Tetragonal ScCo6InN2 from first principles

The starting structure is that of Co3InN (Pm-3m), with half of the In replaced by Sc in one ordered arrangement.

PBEsol: plane-wave DFT (VASP), gave the structure
PET-OMat-S: machine-learned potential, relaxed for itself

Computing times, on virtual CPUs of a shared server
Method | k-points | One run
PBEsol (VASP) | 8×8×4 | 3.2 min on 4 CPUs
PET-OMat-S | n/a | under 1 s on 1 CPU
One run is the wall time to compute the 10-atom cell from scratch, at fixed geometry with those k-points, plus any analysis of its bands, orbitals and charges, which differs between methods.

The density of states is a broadened average over interpolated bands, and can be 20% or more from the value at the Fermi level itself. The spins were started parallel, and another order may lie lower.

Formation energy (eV/atom): PBEsol gives −0.281, PET-OMat-S gives −0.192
Spin moment per atom (μB): PBEsol gives 0.53
Volume per atom (Å³): PBEsol gives 10.86, PET-OMat-S gives 11.36
Bulk modulus (GPa): PET-OMat-S gives 172
Density of states at E_F (states/eV per atom): PBEsol gives 0.65

It has no band gap in PBEsol, and the states at the Fermi level are mainly Co d.

At 0 K, PET-OMat-S finds no imaginary vibration in a supercell of 40 atoms.

The crystal is tetragonal (P4/mmm). Its primitive cell in fractional coordinates:
a, b, c = 3.784, 3.784, 7.583 Å; α, β, γ = 90°, 90°, 90°
N 0.5 0.5 0.2521
N 0.5 0.5 0.7479
Sc 0 0 0.5
Co 0.5 0 0.2499
Co 0 0.5 0.2499
Co 0.5 0.5 0
Co 0.5 0 0.7501
Co 0 0.5 0.7501
Co 0.5 0.5 0.5
In 0 0 0